Relaxed structures: Sn2Pt2S7Se

In Sn2Pt2S7Se, every Sn atom was replaced by Ti or Hf. Each began in the structure of Sn2Pt2S7Se, and the atoms and the lattice relaxed within its symmetry.

Ti2Pt2S7Se (Cm), held on the lattice of Sn2Pt2S7Se, relaxed in PBE (GPAW):
{"group": "Cm", "cell": {"a": 12.639, "b": 7.29, "c": 7.432, "beta": 125.14}, "sites": [["Pt", "4b", 0.1236, 0.2529, 0.6097], ["S", "2a", 0.1074, 0.5, 0.8074], ["S", "2a", 0.1275, 0, 0.3951], ["S", "2a", 0.129, 0.5, 0.3862], ["S", "4b", 0.3613, 0.2346, 0.8657], ["S", "4b", 0.3872, 0.2346, 0.3889], ["Se", "2a", 0.1322, 0, 0.8505], ["Ti", "2a", 0.3571, 0, 0.6443], ["Ti", "2a", 0.4025, 0, 0.1878]]}
